Computed properties of RbKAgSb (P-6m2)

RbKAgSb was modelled from RbKNaSb (P-6m2) by replacing Na by Ag.

How was it computed?
VASP relaxed the cell in r2SCAN, with PBE PAW potentials (K_sv, Rb_sv, Ag, Sb), a 520 eV cutoff, Gaussian smearing of 0.1 eV. That geometry also served for the hybrid HSE06 (VASP). A copy was also relaxed with PBEsol (GPAW) and the machine-learned potential SevenNet-l3i5.

Computing times, on virtual CPUs of a shared Intel Xeon server
Method | k-points | One run
r2SCAN (VASP) | 7×7×3 | not given
r2SCAN (GPAW) | 7×7×3 | 2.5 min on 8 CPUs
PBEsol (GPAW) | 7×7×3 | 3.2 min on 2 CPUs
revTPSS (VASP) | 7×7×3 | not given
TASK (VASP) | 7×7×3 | not given
HSE06 (VASP) | 4×4×2 | not given
B1WC (VASP) | 4×4×2 | not given
SevenNet-l3i5 | n/a | under 1 s on 1 CPU
One run is the wall time to compute the 8-atom cell from scratch, at fixed geometry with those k-points, plus any analysis of its bands, orbitals and charges, which differs between methods.

Spin-orbit coupling is left out of the properties listed below, though the crystal holds Sb.

Where are the atoms?
The crystal is hexagonal (P-6m2). Its primitive cell in extended XYZ format, in Å:
8
Lattice="5.1523 0 0 -2.5761 4.462 0 0 0 12.0571" pbc="T T T"
Ag 2.576 1.487 0
Ag 2.576 1.487 6.029
K 0 2.975 1.864
K 0 2.975 10.193
Rb 0 0 4.029
Rb 0 0 8.028
Sb 0 0 0
Sb 0 2.975 6.029

What does the calculation predict?
Property | r2SCAN | HSE06 | PBEsol | SevenNet-l3i5
Band gap (eV) | 0.00 | 0.29 | 0.00 | n/a
Formation energy (eV/atom) | −0.381 | n/a | −0.275 | −0.321
Volume per atom (Å³) | 34.65 | n/a | 33.52 | 35.04
Bulk modulus (GPa) | n/a | n/a | n/a | 19

It has no band gap in r2SCAN. TASK in the program VASP disagrees on the band gap, giving 0.55 eV.

What is known of its stability?
At 0 K, SevenNet-l3i5 finds no imaginary vibration in a supercell of 32 atoms.